Crystal record: LuHfTaO6 (P42nm)

LuHfTaO6 was derived from ScHfTaO6 (P42nm) by replacing Sc by Lu.

r2SCAN: meta-GGA DFT (our DFT code), gave the structure
HSE06: hybrid DFT (our DFT code), at the r2SCAN geometry
PBEsol: plane-wave DFT (our DFT code), relaxed for itself
MACE-MPA-0+D3(BJ): machine-learned potential, relaxed for itself

Computing times, on virtual CPUs of a shared AMD EPYC server
Method | k-points | One run
r2SCAN (our DFT code) | 5×5×2 | 47 s on 1 CPU
PBEsol (our DFT code) | 5×5×2 | 40 s on 1 CPU
TM (VASP) | 5×5×2 | not given
r2SCAN+D3(BJ)-ATM (our DFT code) | 5×5×2 | 26 s on 1 CPU
HSE06 (our DFT code) | 3×3×1 | 43 s on 1 CPU
DD-r2SCANH (VASP) | 3×3×1 | not given
HSE06+BSE (VASP) | 5×5×3 | not given
MACE-MPA-0+D3(BJ) | n/a | under 1 s on 1 CPU
One run is the wall time to compute the 18-atom cell from scratch, at fixed geometry with those k-points, plus any analysis of its bands, orbitals and charges, which differs between methods. One run of DD-r2SCANH (VASP) leaves out the run for its permittivity. The time of a method with +BSE in its name includes its semilocal bands and screening, but not the run whose gap it borrows.

A static permittivity above about 25 can be sensitive to the pseudopotentials for Hf and Ta. Programs then differ by 10 to 40%, and two that agree can share an error.

Band gap (eV): r2SCAN gives 4.08, HSE06 gives 5.18, PBEsol gives 3.56
Formation energy (eV/atom): r2SCAN gives −3.564, PBEsol gives −3.325, MACE-MPA-0+D3(BJ) gives −3.555
Volume per atom (Å³): r2SCAN gives 12.67, PBEsol gives 12.59, MACE-MPA-0+D3(BJ) gives 12.67
Mean static permittivity: r2SCAN gives 27.8, PBEsol gives 29.9
Bulk modulus (GPa): PBEsol gives 208, MACE-MPA-0+D3(BJ) gives 206
Harmonic-mean electron mass (m_e): r2SCAN gives 1.689, PBEsol gives 1.517
Harmonic-mean hole mass (m_e): r2SCAN gives 3.06, PBEsol gives 2.99

In r2SCAN the gap is indirect; the valence edge is mainly O p; the conduction edge is mainly Ta d and Hf d.

At 0 K, r2SCAN finds no imaginary vibration at the zone centre.

The crystal is tetragonal, P42nm (No. 102), with a = 4.858 Å, c = 9.659 Å. Its sites are O 4c (0.183, 0.183, 0.507), 4c (0.197, 0.197, 0.818), 4c (0.209, 0.209, 0.176); Lu 2a (0, 0, 0.000); Hf 2a (0, 0, 0.333); Ta 2a (0, 0, 0.667). Lu has 6 O at 2.18 to 2.22 Å; Hf has 6 O at 2.09 to 2.10 Å; Ta has 6 O at 1.99 to 2.00 Å.